Trigonal W2NbS4Te2 from first principles

This crystal was built from W2MoS4Te2 (P3m1) by replacing Mo by Nb.

How was it computed?
Structure relaxed by rev-vdW-DF2 in the program VASP. Also run on that structure: the hybrid HSE06+D3(BJ) (VASP).

Computing times, on virtual CPUs of a shared Intel Xeon server
Method | k-points | One run
rev-vdW-DF2 (VASP) | 12×12×2 | not given
r2SCAN+D3(BJ) (GPAW) | 12×12×2 | 3.2 min on 6 CPUs
HSE06+D3(BJ) (VASP) | 12×12×2 | not given
One run is the wall time to compute the 9-atom cell from scratch, at fixed geometry with those k-points, plus any analysis of its bands, orbitals and charges, which differs between methods. HSE06+D3(BJ) (VASP) takes its exact exchange from every second k-point along each axis.

A machine-learned potential finds that this structure, once disturbed, distorts and gains at least 9 meV per atom. The formation energy's elemental references include the S8 molecule. HSE06+D3(BJ) tends to make a metal's bands too wide and its moments too large, so a GGA is often nearer to measurement. The density of states is a broadened average over interpolated bands, and can be 20% or more from the value at the Fermi level itself.

Where are the atoms?
data_W2NbS4Te2
_symmetry_space_group_name_H-M 'P3m1'
_symmetry_Int_Tables_number 156
_cell_length_a 3.258
_cell_length_b 3.258
_cell_length_c 20.482
_cell_angle_alpha 90
_cell_angle_beta 90
_cell_angle_gamma 120
loop_
_atom_site_label
_atom_site_fract_x
_atom_site_fract_y
_atom_site_fract_z
S1 0 0 0.2296
S2 0 0 0.3807
S3 0.3333 0.6667 0.0811
S4 0.3333 0.6667 0.93
Nb1 0 0 0.6413
Te1 0.3333 0.6667 0.5395
Te2 0.3333 0.6667 0.7431
W1 0 0 0.0056
W2 0.3333 0.6667 0.3051

What does the calculation predict?
Property | Method and value
Formation energy (eV/atom) | rev-vdW-DF2 gives −0.690
Volume per atom (Å³) | rev-vdW-DF2 gives 20.92
Density of states at E_F (states/eV per atom) | rev-vdW-DF2 gives 0.39, HSE06+D3(BJ) gives 0.27

It has no band gap in rev-vdW-DF2, and the states at the Fermi level are mainly Nb d and Te p. It has none in HSE06+D3(BJ) either.